Relaxed structures: BaIrP

In BaIrP, one P atom in 16 was replaced by C or Sb. All runs used one cell of 48 atoms, in which the atoms and the lattice relaxed.

BaIrP (P213), relaxed in HSEsol:
{"group": "P2_13", "cell": {"a": 6.426}, "sites": [["Ba", "4a", 0.1306, 0.1306, 0.1306], ["Ir", "4a", 0.0974, 0.5974, 0.9026], ["P", "4a", 0.1521, 0.3479, 0.6521]]}

C substituting for P in BaIrP (P213), 1 in 16, relaxed in r2SCAN:
{"group": "R3", "cell": {"a": 18.282, "c": 11.243}, "sites": [["Ba", "3a", 0, 0, 0.1238], ["Ba", "9b", 0.0022, 0.6276, 0.626], ["Ba", "9b", 0.0023, 0.5009, 0.1193], ["Ba", "9b", 0.0045, 0.1265, 0.6259], ["Ba", "9b", 0.0403, 0.2093, 0.9609], ["Ba", "9b", 0.1695, 0.4571, 0.9598], ["C", "3a", 0, 0, 0.3989], ["Ir", "3a", 0, 0, 0.8481], ["Ir", "9b", 0.0005, 0.5008, 0.8483], ["Ir", "9b", 0.0165, 0.8977, 0.3853], ["Ir", "9b", 0.0185, 0.3843, 0.3847], ["Ir", "9b", 0.0314, 0.8147, 0.7158], ["Ir", "9b", 0.1846, 0.7171, 0.7188], ["P", "9b", 0.0006, 0.501, 0.4024], ["P", "9b", 0.0509, 0.8558, 0.2032], ["P", "9b", 0.0513, 0.352, 0.1996], ["P", "9b", 0.1354, 0.1157, 0.8656], ["P", "9b", 0.1525, 0.6988, 0.1941]]}

C substituting for P in BaIrP (P213), 1 in 16, relaxed in PBEsol:
{"group": "R3", "cell": {"a": 18.116, "c": 11.141}, "sites": [["Ba", "3a", 0, 0, 0.124], ["Ba", "9b", 0.0019, 0.6276, 0.6257], ["Ba", "9b", 0.0024, 0.5009, 0.12], ["Ba", "9b", 0.0041, 0.1264, 0.6258], ["Ba", "9b", 0.0406, 0.2091, 0.9609], ["Ba", "9b", 0.169, 0.4567, 0.9595], ["C", "3a", 0, 0, 0.4001], ["Ir", "3a", 0, 0, 0.8472], ["Ir", "9b", 0.0005, 0.5011, 0.8476], ["Ir", "9b", 0.0169, 0.8982, 0.3856], ["Ir", "9b", 0.019, 0.3846, 0.385], ["Ir", "9b", 0.0308, 0.8139, 0.7156], ["Ir", "9b", 0.1851, 0.7172, 0.7193], ["P", "9b", 0.0007, 0.5011, 0.4033], ["P", "9b", 0.0511, 0.8563, 0.2036], ["P", "9b", 0.0518, 0.3526, 0.1994], ["P", "9b", 0.1357, 0.1154, 0.8653], ["P", "9b", 0.152, 0.6984, 0.1931]]}

C substituting for P in BaIrP (P213), 1 in 16, relaxed in HSE06:
{"group": "R3", "cell": {"a": 18.212, "c": 11.205}, "sites": [["Ba", "3a", 0, 0, 0.1234], ["Ba", "9b", 0.0024, 0.6279, 0.6257], ["Ba", "9b", 0.0025, 0.5009, 0.119], ["Ba", "9b", 0.0046, 0.1267, 0.6263], ["Ba", "9b", 0.0401, 0.2094, 0.9613], ["Ba", "9b", 0.1696, 0.4568, 0.96], ["C", "3a", 0, 0, 0.3988], ["Ir", "3a", 0, 0, 0.8486], ["Ir", "9b", 0.0005, 0.5007, 0.8486], ["Ir", "9b", 0.0164, 0.8978, 0.3853], ["Ir", "9b", 0.0182, 0.3843, 0.3846], ["Ir", "9b", 0.0314, 0.8149, 0.7153], ["Ir", "9b", 0.1844, 0.7168, 0.7187], ["P", "9b", 0.0005, 0.5011, 0.4013], ["P", "9b", 0.0508, 0.8556, 0.2037], ["P", "9b", 0.0509, 0.3513, 0.2001], ["P", "9b", 0.1351, 0.1162, 0.8659], ["P", "9b", 0.1535, 0.6993, 0.194]]}

C substituting for P in BaIrP (P213), 1 in 16, relaxed in HSEsol:
{"group": "R3", "cell": {"a": 18.071, "c": 11.111}, "sites": [["Ba", "3a", 0, 0, 0.1227], ["Ba", "9b", 0.0025, 0.5009, 0.1186], ["Ba", "9b", 0.0027, 0.6281, 0.6261], ["Ba", "9b", 0.005, 0.1268, 0.6263], ["Ba", "9b", 0.0401, 0.2097, 0.9613], ["Ba", "9b", 0.1698, 0.457, 0.96], ["C", "3a", 0, 0, 0.3993], ["Ir", "3a", 0, 0, 0.848], ["Ir", "9b", 0.0005, 0.5008, 0.8482], ["Ir", "9b", 0.0166, 0.8977, 0.3853], ["Ir", "9b", 0.0185, 0.3844, 0.3848], ["Ir", "9b", 0.0312, 0.8146, 0.7154], ["Ir", "9b", 0.1846, 0.717, 0.719], ["P", "9b", 0.0006, 0.5011, 0.4015], ["P", "9b", 0.0508, 0.8557, 0.2038], ["P", "9b", 0.0511, 0.3515, 0.2], ["P", "9b", 0.1352, 0.116, 0.8659], ["P", "9b", 0.1533, 0.6992, 0.1938]]}

Sb substituting for P in BaIrP (P213), 1 in 16, relaxed in r2SCAN:
{"group": "R3", "cell": {"a": 18.501, "c": 11.308}, "sites": [["Ba", "3a", 0, 0, 0.1117], ["Ba", "9b", 0.0024, 0.1293, 0.6326], ["Ba", "9b", 0.0047, 0.6265, 0.6258], ["Ba", "9b", 0.04, 0.2104, 0.9596], ["Ba", "9b", 0.1671, 0.3345, 0.4546], ["Ba", "9b", 0.1697, 0.4604, 0.9601], ["Ir", "3a", 0, 0, 0.847], ["Ir", "9b", 0.0178, 0.384, 0.3839], ["Ir", "9b", 0.0203, 0.8721, 0.3824], ["Ir", "9b", 0.0329, 0.815, 0.718], ["Ir", "9b", 0.1658, 0.3336, 0.1801], ["Ir", "9b", 0.1849, 0.7176, 0.7161], ["P", "9b", 0.0502, 0.3517, 0.1989], ["P", "9b", 0.0512, 0.8491, 0.1949], ["P", "9b", 0.1337, 0.116, 0.8655], ["P", "9b", 0.145, 0.6999, 0.2023], ["P", "9b", 0.1666, 0.3337, 0.7361], ["Sb", "3a", 0, 0, 0.4084]]}

Sb substituting for P in BaIrP (P213), 1 in 16, relaxed in PBEsol:
{"group": "R3", "cell": {"a": 18.332, "c": 11.207}, "sites": [["Ba", "3a", 0, 0, 0.1122], ["Ba", "9b", 0.0019, 0.1293, 0.6325], ["Ba", "9b", 0.0042, 0.6262, 0.6256], ["Ba", "9b", 0.0401, 0.2102, 0.9593], ["Ba", "9b", 0.1673, 0.3347, 0.4553], ["Ba", "9b", 0.1694, 0.4603, 0.9599], ["Ir", "3a", 0, 0, 0.846], ["Ir", "9b", 0.0184, 0.3843, 0.3841], ["Ir", "9b", 0.0211, 0.8724, 0.3827], ["Ir", "9b", 0.0328, 0.8145, 0.7185], ["Ir", "9b", 0.1657, 0.3337, 0.1791], ["Ir", "9b", 0.1856, 0.718, 0.7163], ["P", "9b", 0.0504, 0.3523, 0.1986], ["P", "9b", 0.0516, 0.8497, 0.1943], ["P", "9b", 0.1339, 0.1157, 0.8652], ["P", "9b", 0.1444, 0.6997, 0.2023], ["P", "9b", 0.1666, 0.3337, 0.737], ["Sb", "3a", 0, 0, 0.4095]]}

Sb substituting for P in BaIrP (P213), 1 in 16, relaxed in HSE06:
{"group": "R3", "cell": {"a": 18.434, "c": 11.264}, "sites": [["Ba", "3a", 0, 0, 0.1112], ["Ba", "9b", 0.0025, 0.1294, 0.6327], ["Ba", "9b", 0.0049, 0.6266, 0.6258], ["Ba", "9b", 0.0399, 0.2104, 0.9597], ["Ba", "9b", 0.1672, 0.3345, 0.4544], ["Ba", "9b", 0.1699, 0.4604, 0.9602], ["Ir", "3a", 0, 0, 0.8472], ["Ir", "9b", 0.0176, 0.3839, 0.3838], ["Ir", "9b", 0.02, 0.8721, 0.3824], ["Ir", "9b", 0.033, 0.8152, 0.7179], ["Ir", "9b", 0.1658, 0.3336, 0.1805], ["Ir", "9b", 0.1846, 0.7176, 0.716], ["P", "9b", 0.0499, 0.3511, 0.1992], ["P", "9b", 0.0508, 0.8483, 0.1954], ["P", "9b", 0.1334, 0.1163, 0.8658], ["P", "9b", 0.1456, 0.7002, 0.2025], ["P", "9b", 0.1665, 0.3336, 0.7351], ["Sb", "3a", 0, 0, 0.4075]]}

Sb substituting for P in BaIrP (P213), 1 in 16, relaxed in HSEsol:
{"group": "R3", "cell": {"a": 18.284, "c": 11.175}, "sites": [["Ba", "3a", 0, 0, 0.1112], ["Ba", "9b", 0.0028, 0.1297, 0.633], ["Ba", "9b", 0.0051, 0.6268, 0.6259], ["Ba", "9b", 0.0397, 0.2104, 0.9597], ["Ba", "9b", 0.1671, 0.3346, 0.4539], ["Ba", "9b", 0.1702, 0.4605, 0.9604], ["Ir", "3a", 0, 0, 0.8468], ["Ir", "9b", 0.0178, 0.384, 0.3839], ["Ir", "9b", 0.0204, 0.8724, 0.3826], ["Ir", "9b", 0.0329, 0.8149, 0.7179], ["Ir", "9b", 0.1657, 0.3334, 0.1801], ["Ir", "9b", 0.185, 0.7177, 0.716], ["P", "9b", 0.05, 0.3511, 0.1993], ["P", "9b", 0.0508, 0.8486, 0.1952], ["P", "9b", 0.1335, 0.1162, 0.8656], ["P", "9b", 0.1455, 0.7003, 0.2025], ["P", "9b", 0.1666, 0.3336, 0.7353], ["Sb", "3a", 0, 0, 0.4079]]}
